Relaxed structures from a DFT study of Sb on Si's site in SiC (F-43m)

They can include metastable forms and reference structures, such as a clean host or a free molecule. Learned potentials proposed many of the starting structures, and made any amorphous part.

A periodic cell (C36SbSi35, charge +1), relaxed in r2SCAN:
72
Lattice="0 -4.3567 8.7134 8.7134 0 4.3567 -4.3567 8.7134 0" pbc="T T T"
Sb 0.001 -0.001 0
C -1.086 3.268 1.088
C 1.195 1.192 1.192
Si 2.223 -0.004 2.221
Si 0 2.223 2.217
Si -2.177 4.357 2.184
Si 2.179 4.364 2.18
Si 0.001 6.53 2.178
C 1.091 -1.089 3.266
C -1.085 1.094 3.259
C 3.289 1.097 3.288
C 1.102 3.286 3.283
C -1.087 5.445 3.268
C 3.263 5.455 3.271
C 1.088 7.626 3.271
Si 0.004 0.012 4.348
Si 4.365 0.003 4.369
Si -2.176 2.18 4.351
Si 2.186 2.185 4.365
Si 6.495 2.223 4.363
Si 0.002 4.357 4.358
Si 4.346 4.366 4.36
Si -2.171 6.536 4.357
Si 2.135 6.496 4.355
C 3.27 -1.089 5.446
C 1.095 1.088 5.441
C -1.073 3.257 5.428
C -3.268 5.443 5.444
C 5.446 5.447 5.447
C 5.452 1.093 5.452
C 3.269 3.272 5.451
C 1.07 5.429 5.458
C 3.163 7.52 5.551
Si 4.351 -2.179 6.535
Si 0.006 -2.137 6.49
Si 2.183 0.004 6.53
Si 0.009 2.173 6.53
Si 4.354 2.184 6.541
Si 2.174 4.349 6.541
Si -2.138 4.359 6.491
Si 6.497 0.007 6.577
Si 4.362 6.493 6.579
C -3.164 3.162 7.52
C 1.095 -1.096 7.62
C 5.426 -1.095 7.636
C -1.068 1.068 7.616
C 3.266 1.09 7.624
C 1.085 3.262 7.626
C 5.447 3.268 7.626
C -1.098 5.442 7.621
C 3.26 5.425 7.645
Si 6.528 -2.179 8.711
Si 2.22 -2.139 8.707
Si 0.012 -0.007 8.712
Si 4.355 0.003 8.711
Si -2.135 2.134 8.717
Si 2.174 2.174 8.711
Si 4.356 4.345 8.721
Si -0.008 4.354 8.702
C 5.421 -3.263 9.785
C 3.279 -1.069 9.811
C 7.62 -1.073 9.777
C 1.089 1.087 9.803
C 5.453 1.076 9.78
C -1.091 3.266 9.802
C 3.264 3.262 9.809
Si 4.356 -2.169 10.894
Si 6.537 0.002 10.883
Si 4.351 2.137 10.852
Si 2.134 4.351 10.851
C 7.519 -3.164 11.876
C 5.43 -1.064 11.976

A periodic cell (C72SbSi71, charge +1), relaxed in r2SCAN:
144
Lattice="-8.7134 -6.535 6.535 -8.7134 -6.535 -6.535 8.7134 -6.535 6.535" pbc="T T T"
Si -6.492 -6.538 -4.312
C -7.625 -7.624 -3.267
C -5.427 -5.44 -3.248
Si -8.714 -10.903 -2.165
Si -10.893 -8.716 -2.168
Si -6.533 -8.718 -2.172
Si -8.714 -6.535 -2.171
Si -4.347 -6.536 -2.169
C -11.982 -9.805 -1.087
C -7.624 -9.805 -1.086
C -3.286 -9.782 -1.096
C -9.8 -7.625 -1.087
C -5.451 -7.62 -1.089
C -3.263 -5.446 -1.085
Si -10.893 -10.894 0
Si -6.534 -10.894 0
Si -2.221 -10.847 0.002
Si -8.714 -8.717 0.001
Si -4.365 -8.703 0
Si 0.001 -8.707 -0.001
Si -6.539 -6.535 -0.001
Si -2.174 -6.535 -0.001
Si -4.366 -4.367 -0.001
Si 0 -4.364 -0.001
Si -2.222 -2.223 -0.003
C -11.982 -11.983 1.088
C -7.623 -11.986 1.084
C -3.264 -11.98 1.089
C -9.803 -9.807 1.088
C -5.444 -9.803 1.087
C -1.088 -9.802 1.089
C -7.626 -7.625 1.088
C -3.262 -7.622 1.084
C 1.086 -7.623 1.09
C -5.452 -5.45 1.088
C -1.088 -5.447 1.09
C -3.287 -3.287 1.095
C 1.087 -3.268 1.09
C 1.191 -11.879 1.192
C -1.191 -1.192 1.192
Si -10.892 -13.071 2.176
Si -6.533 -13.07 2.176
Si -2.221 -13.067 2.224
Si -13.062 -10.89 2.179
Si -8.713 -10.905 2.167
Si -4.359 -10.888 2.182
Si -0.002 -10.846 2.222
Si -10.894 -8.719 2.172
Si -6.534 -8.717 2.169
Si -2.181 -8.707 2.182
Si 2.18 -8.704 2.18
Si -8.715 -6.536 2.171
Si -4.349 -6.535 2.167
Si -0.001 -6.535 2.181
Si -2.181 -4.366 2.181
Si 2.179 -4.363 2.183
Si 0.002 -2.223 2.224
C -7.618 -9.824 3.247
C -5.428 -7.63 3.247
C -11.982 -14.157 3.265
C -7.624 -14.158 3.264
C -3.286 -14.166 3.288
C -9.802 -11.984 3.265
C -5.443 -11.984 3.266
C -1.088 -11.98 3.267
C -11.978 -9.803 3.268
C -3.265 -9.803 3.267
C 1.094 -9.781 3.288
C -9.802 -7.625 3.268
C -1.09 -7.621 3.27
C 3.268 -7.622 3.269
C -3.27 -5.448 3.269
C 1.088 -5.447 3.271
C -1.095 -3.288 3.288
C 3.264 -3.267 3.267
Si -8.716 -8.759 4.311
Si -6.494 -6.532 4.311
Si -10.893 -15.239 4.353
Si -6.533 -15.242 4.351
Si -8.712 -13.071 4.353
Si -4.365 -13.07 4.368
Si -10.893 -10.899 4.352
Si -6.533 -10.902 4.354
Si -2.181 -10.888 4.363
Si 2.18 -10.888 4.365
Si -4.35 -8.716 4.354
Si -0.001 -8.701 4.368
Si 4.354 -8.717 4.352
Si -2.181 -6.535 4.359
Si 2.179 -6.534 4.359
Si -4.355 -4.353 4.353
Si 4.348 -4.355 4.355
C -7.523 -7.727 5.343
C -7.626 -16.338 5.444
C -9.8 -14.158 5.444
C -7.626 -11.983 5.445
C -3.262 -11.986 5.447
C 1.087 -11.979 5.447
C -9.802 -9.803 5.446
C -5.428 -9.823 5.44
C -1.09 -9.799 5.447
C 3.268 -9.8 5.448
C -3.271 -7.624 5.446
C 1.09 -7.619 5.45
C 5.448 -7.624 5.446
C -5.449 -5.447 5.446
C 3.269 -5.447 5.447
C -5.451 -14.159 5.45
C -1.091 -5.451 5.451
Si -6.492 -17.381 6.532
Si -4.347 -15.239 6.535
Si -6.539 -13.072 6.535
Si -2.175 -13.071 6.535
Si -4.349 -10.904 6.536
Si -0.001 -10.889 6.534
Si -6.493 -8.76 6.538
Si -2.18 -8.711 6.534
Si 2.179 -8.711 6.535
Si -4.353 -6.535 6.535
Si 0 -6.535 6.535
Si 4.353 -6.534 6.535
Sb 8.712 -6.534 6.534
C -5.427 -16.318 7.63
C -3.263 -14.155 7.624
C -5.452 -11.982 7.62
C -1.087 -11.98 7.622
C -3.27 -9.801 7.621
C 1.088 -9.8 7.62
C -5.449 -7.624 7.623
C -1.091 -7.621 7.619
C 3.269 -7.623 7.622
Si -4.366 -13.071 8.703
Si -2.182 -10.889 8.703
Si 2.179 -10.887 8.707
Si -4.355 -8.718 8.717
Si 0 -8.701 8.7
Si 4.348 -8.714 8.715
C -3.288 -11.975 9.783
C 1.087 -11.981 9.801
C -1.095 -9.782 9.78
C 3.264 -9.804 9.802
Si -2.222 -13.073 10.846
Si 0.001 -10.847 10.846
C -1.192 -11.878 11.877

A periodic cell (C36SbSi35, charge +1), relaxed in HSE06:
72
Lattice="0 -4.3567 8.7134 8.7134 0 4.3567 -4.3567 8.7134 0" pbc="T T T"
Sb 0 0.001 0
C -1.086 3.268 1.089
C 1.183 1.181 1.18
Si 2.221 -0.001 2.217
Si 0.002 2.22 2.215
Si -2.178 4.357 2.184
Si 2.179 4.365 2.181
Si 0 6.531 2.179
C 1.09 -1.087 3.264
C -1.083 1.092 3.258
C 3.288 1.095 3.286
C 1.101 3.285 3.282
C -1.088 5.445 3.268
C 3.264 5.456 3.273
C 1.09 7.626 3.27
Si 0.003 0.011 4.35
Si 4.364 0.002 4.367
Si -2.176 2.178 4.351
Si 2.186 2.183 4.365
Si 6.498 2.221 4.361
Si 0.001 4.355 4.359
Si 4.348 4.365 4.36
Si -2.173 6.536 4.356
Si 2.137 6.5 4.358
C 3.269 -1.09 5.445
C 1.094 1.088 5.442
C 5.453 1.091 5.45
C -1.076 3.257 5.43
C -3.268 5.443 5.446
C 5.445 5.449 5.447
C 3.269 3.272 5.451
C 1.071 5.429 5.455
C 3.176 7.533 5.539
Si 4.352 -2.179 6.534
Si 0.005 -2.14 6.494
Si 2.183 0.003 6.531
Si 0.008 2.172 6.531
Si 4.355 2.183 6.539
Si 2.174 4.349 6.542
Si -2.142 4.356 6.494
Si 6.498 0.005 6.575
Si 4.359 6.496 6.577
C -3.176 3.174 7.532
C 1.095 -1.097 7.622
C 5.428 -1.095 7.634
C -1.071 1.069 7.618
C 3.267 1.09 7.623
C 1.084 3.263 7.625
C 5.446 3.267 7.626
C -1.098 5.442 7.621
C 3.261 5.427 7.643
Si 6.529 -2.179 8.712
Si 2.219 -2.141 8.71
Si 0.011 -0.006 8.711
Si 4.357 0.003 8.711
Si -2.139 2.137 8.716
Si 2.175 2.175 8.71
Si 4.355 4.347 8.72
Si -0.007 4.355 8.703
C 5.424 -3.264 9.787
C 3.278 -1.068 9.809
C 7.621 -1.075 9.78
C 1.089 1.088 9.803
C 5.452 1.077 9.783
C -1.091 3.267 9.801
C 3.265 3.263 9.809
Si 4.356 -2.17 10.893
Si 6.537 0.002 10.884
Si 4.353 2.139 10.855
Si 2.138 4.354 10.854
C 7.532 -3.175 11.888
C 5.431 -1.067 11.977

A periodic cell (C36SbSi35, net moment 1 μB), relaxed in HSE06:
72
Lattice="0 -4.3567 8.7134 8.7134 0 4.3567 -4.3567 8.7134 0" pbc="T T T"
C -1.085 3.269 1.089
C 1.18 1.183 1.182
Si 2.218 -0.002 2.217
Si 0 2.222 2.215
Si -2.178 4.357 2.184
Si 2.178 4.363 2.18
Si 0 6.534 2.179
C 1.09 -1.087 3.266
C -1.083 1.093 3.26
C 3.288 1.095 3.285
C 1.099 3.286 3.283
C -1.088 5.446 3.268
C 3.265 5.453 3.272
C 1.091 7.626 3.271
Si 0.004 0.011 4.351
Si 4.364 0.002 4.367
Si -2.177 2.179 4.352
Si 2.185 2.184 4.363
Si 6.5 2.222 4.361
Si 0 4.357 4.359
Si 4.348 4.362 4.36
Si -2.173 6.537 4.357
Si 2.139 6.5 4.358
Sb 4.355 8.712 4.357
C 3.27 -1.09 5.445
C 1.094 1.09 5.442
C 5.455 1.09 5.449
C -1.076 3.258 5.43
C -3.269 5.443 5.444
C 5.444 5.446 5.447
C 3.269 3.27 5.451
C 1.072 5.429 5.455
C 3.178 7.529 5.543
Si 4.352 -2.18 6.535
Si 0.006 -2.138 6.494
Si 2.183 0.004 6.53
Si 0.006 2.174 6.531
Si 4.356 2.182 6.538
Si 2.175 4.349 6.542
Si -2.144 4.357 6.494
Si 6.5 0.005 6.575
Si 4.362 6.497 6.577
C -3.178 3.171 7.53
C 1.094 -1.094 7.621
C 5.429 -1.096 7.634
C -1.072 1.07 7.618
C 3.268 1.089 7.623
C 1.084 3.263 7.625
C 5.447 3.266 7.626
C -1.099 5.441 7.621
C 3.263 5.427 7.643
Si 6.53 -2.179 8.713
Si 2.216 -2.14 8.709
Si 0.011 -0.005 8.712
Si 4.357 0.001 8.711
Si -2.141 2.138 8.717
Si 2.174 2.175 8.709
Si 4.356 4.346 8.72
Si -0.007 4.355 8.704
C 5.425 -3.265 9.787
C 3.277 -1.07 9.808
C 7.622 -1.074 9.78
C 1.089 1.089 9.803
C 5.451 1.076 9.783
C -1.092 3.267 9.8
C 3.266 3.261 9.807
Si 4.355 -2.169 10.892
Si 6.537 0.001 10.885
Si 4.351 2.14 10.856
Si 2.14 4.353 10.854
C 7.534 -3.172 11.885
C 5.431 -1.069 11.977

A periodic cell (C36SbSi35, charge +1), relaxed in DD-RSH-CAM:
72
Lattice="0 -4.3567 8.7134 8.7134 0 4.3567 -4.3567 8.7134 0" pbc="T T T"
Sb 0 0.001 0
C -1.086 3.268 1.089
C 1.186 1.184 1.184
Si 2.221 -0.002 2.218
Si 0.002 2.22 2.215
Si -2.178 4.357 2.184
Si 2.179 4.365 2.18
Si 0 6.531 2.179
C 1.09 -1.087 3.265
C -1.083 1.092 3.258
C 3.288 1.095 3.286
C 1.101 3.285 3.282
C -1.088 5.445 3.268
C 3.264 5.455 3.273
C 1.09 7.626 3.27
Si 0.003 0.011 4.35
Si 4.364 0.002 4.367
Si -2.176 2.179 4.351
Si 2.186 2.183 4.365
Si 6.498 2.221 4.361
Si 0.001 4.355 4.359
Si 4.348 4.365 4.36
Si -2.173 6.536 4.356
Si 2.137 6.5 4.358
C 3.269 -1.09 5.445
C 1.094 1.088 5.442
C 5.453 1.091 5.45
C -1.076 3.257 5.43
C -3.268 5.443 5.445
C 5.445 5.448 5.447
C 3.268 3.272 5.451
C 1.071 5.429 5.454
C 3.172 7.529 5.543
Si 4.352 -2.179 6.534
Si 0.005 -2.139 6.494
Si 2.183 0.003 6.531
Si 0.008 2.172 6.531
Si 4.355 2.183 6.539
Si 2.174 4.349 6.542
Si -2.141 4.357 6.494
Si 6.498 0.005 6.575
Si 4.36 6.496 6.577
C -3.173 3.17 7.529
C 1.095 -1.096 7.622
C 5.428 -1.095 7.634
C -1.071 1.069 7.618
C 3.267 1.09 7.623
C 1.084 3.263 7.625
C 5.446 3.267 7.626
C -1.098 5.442 7.62
C 3.261 5.427 7.643
Si 6.529 -2.179 8.712
Si 2.219 -2.141 8.71
Si 0.011 -0.006 8.711
Si 4.357 0.003 8.711
Si -2.139 2.137 8.716
Si 2.174 2.175 8.71
Si 4.355 4.347 8.72
Si -0.007 4.355 8.703
C 5.424 -3.264 9.787
C 3.278 -1.068 9.809
C 7.621 -1.074 9.78
C 1.089 1.088 9.802
C 5.452 1.077 9.783
C -1.091 3.267 9.8
C 3.265 3.262 9.809
Si 4.356 -2.17 10.893
Si 6.537 0.002 10.884
Si 4.353 2.139 10.855
Si 2.138 4.354 10.854
C 7.528 -3.171 11.885
C 5.431 -1.067 11.977

A periodic cell (C36SbSi35, net moment 1 μB), relaxed in DD-RSH-CAM:
72
Lattice="0 -4.3567 8.7134 8.7134 0 4.3567 -4.3567 8.7134 0" pbc="T T T"
C -1.085 3.27 1.089
C 1.184 1.187 1.185
Si 2.219 -0.002 2.217
Si 0 2.222 2.215
Si -2.178 4.357 2.185
Si 2.178 4.363 2.18
Si 0 6.534 2.179
C 1.09 -1.087 3.267
C -1.083 1.093 3.26
C 3.288 1.095 3.285
C 1.099 3.287 3.283
C -1.088 5.446 3.268
C 3.265 5.452 3.272
C 1.09 7.626 3.271
Si 0.004 0.012 4.351
Si 4.364 0.002 4.367
Si -2.177 2.179 4.353
Si 2.185 2.184 4.363
Si 6.5 2.222 4.361
Si 0 4.357 4.359
Si 4.348 4.362 4.36
Si -2.173 6.537 4.357
Si 2.139 6.5 4.358
Sb 4.355 8.712 4.357
C 3.27 -1.089 5.445
C 1.094 1.09 5.442
C 5.454 1.09 5.449
C -1.076 3.258 5.43
C -3.269 5.443 5.444
C 5.444 5.446 5.447
C 3.269 3.27 5.451
C 1.072 5.429 5.455
C 3.174 7.526 5.546
Si 4.352 -2.179 6.534
Si 0.007 -2.138 6.494
Si 2.183 0.004 6.53
Si 0.006 2.174 6.531
Si 4.356 2.182 6.539
Si 2.175 4.349 6.542
Si -2.144 4.357 6.494
Si 6.5 0.005 6.576
Si 4.362 6.497 6.577
C -3.175 3.168 7.526
C 1.094 -1.094 7.621
C 5.429 -1.096 7.634
C -1.072 1.07 7.618
C 3.268 1.089 7.623
C 1.085 3.263 7.625
C 5.447 3.266 7.626
C -1.098 5.441 7.621
C 3.263 5.427 7.643
Si 6.53 -2.179 8.713
Si 2.216 -2.14 8.708
Si 0.011 -0.005 8.711
Si 4.357 0.001 8.711
Si -2.141 2.138 8.717
Si 2.174 2.175 8.709
Si 4.356 4.346 8.72
Si -0.007 4.355 8.704
C 5.425 -3.265 9.787
C 3.277 -1.07 9.808
C 7.622 -1.074 9.78
C 1.089 1.089 9.803
C 5.45 1.076 9.783
C -1.091 3.267 9.8
C 3.266 3.261 9.806
Si 4.356 -2.169 10.892
Si 6.537 0.001 10.885
Si 4.351 2.14 10.855
Si 2.14 4.353 10.854
C 7.53 -3.168 11.881
C 5.431 -1.069 11.977
